Relaxed structures: CaPdGaGe

In CaPdGaGe, every Ga atom was replaced by Al, In or Sn. Each began in the structure of CaPdGaGe, and the atoms and the lattice relaxed within its symmetry.

CaPdGaGe (R3m), relaxed in PBEsol (VASP):
{"group": "R3m", "cell": {"a": 4.244, "c": 15.753}, "sites": [["Ca", "3a", 0, 0, 0], ["Ga", "3a", 0, 0, 0.5486], ["Ge", "3a", 0, 0, 0.7906], ["Pd", "3a", 0, 0, 0.1878]]}

CaPdGaGe (R3m), relaxed in vdW-DF2 (VASP):
{"group": "R3m", "cell": {"a": 4.46, "c": 16.091}, "sites": [["Ca", "3a", 0, 0, 0.9993], ["Ga", "3a", 0, 0, 0.5533], ["Ge", "3a", 0, 0, 0.7866], ["Pd", "3a", 0, 0, 0.1878]]}

CaPdAlGe (R3m), relaxed in PBEsol (VASP):
{"group": "R3m", "cell": {"a": 4.261, "c": 15.582}, "sites": [["Al", "3a", 0, 0, 0.4618], ["Ca", "3a", 0, 0, 0.9973], ["Ge", "3a", 0, 0, 0.208], ["Pd", "3a", 0, 0, 0.8059]]}

CaPdAlGe (R3m), relaxed in vdW-DF2 (VASP):
{"group": "R3m", "cell": {"a": 4.394, "c": 16.179}, "sites": [["Al", "3a", 0, 0, 0.54], ["Ca", "3a", 0, 0, 0.0019], ["Ge", "3a", 0, 0, 0.7871], ["Pd", "3a", 0, 0, 0.1981]]}

CaPdInGe (R3m), relaxed in PBEsol (VASP):
{"group": "R3m", "cell": {"a": 4.437, "c": 15.983}, "sites": [["Ca", "3a", 0, 0, 0.0035], ["Ge", "3a", 0, 0, 0.7902], ["In", "3a", 0, 0, 0.5531], ["Pd", "3a", 0, 0, 0.1801]]}

CaPdInGe (R3m), relaxed in vdW-DF2 (VASP):
{"group": "R3m", "cell": {"a": 4.698, "c": 16.168}, "sites": [["Ca", "3a", 0, 0, 0.9967], ["Ge", "3a", 0, 0, 0.2142], ["In", "3a", 0, 0, 0.4446], ["Pd", "3a", 0, 0, 0.8175]]}

CaPdSnGe (R3m), relaxed in PBEsol (VASP):
{"group": "R3m", "cell": {"a": 4.407, "c": 16.346}, "sites": [["Ca", "3a", 0, 0, 0.995], ["Ge", "3a", 0, 0, 0.2134], ["Pd", "3a", 0, 0, 0.8187], ["Sn", "3a", 0, 0, 0.4459]]}

CaPdSnGe (R3m), relaxed in vdW-DF2 (VASP):
{"group": "R3m", "cell": {"a": 4.661, "c": 16.615}, "sites": [["Ca", "3a", 0, 0, 0.0054], ["Ge", "3a", 0, 0, 0.7834], ["Pd", "3a", 0, 0, 0.1823], ["Sn", "3a", 0, 0, 0.5559]]}

CaPdSnGe (R3m), held on the lattice of CaPdGaGe, relaxed in r2SCAN (VASP):
{"group": "R3m", "cell": {"a": 4.258, "c": 16.022}, "sites": [["Ca", "3a", 0, 0, 0.9953], ["Ge", "3a", 0, 0, 0.216], ["Pd", "3a", 0, 0, 0.8193], ["Sn", "3a", 0, 0, 0.4423]]}

CaPdSnGe (R3m), held on the lattice of CaPdGaGe, relaxed in PBEsol (VASP):
{"group": "R3m", "cell": {"a": 4.244, "c": 15.754}, "sites": [["Ca", "3a", 0, 0, 0.996], ["Ge", "3a", 0, 0, 0.2171], ["Pd", "3a", 0, 0, 0.8189], ["Sn", "3a", 0, 0, 0.441]]}

CaPdSnGe (R3m), held on the lattice of CaPdGaGe, relaxed in vdW-DF2 (VASP):
{"group": "R3m", "cell": {"a": 4.46, "c": 16.091}, "sites": [["Ca", "3a", 0, 0, 0.0045], ["Ge", "3a", 0, 0, 0.7799], ["Pd", "3a", 0, 0, 0.183], ["Sn", "3a", 0, 0, 0.5596]]}
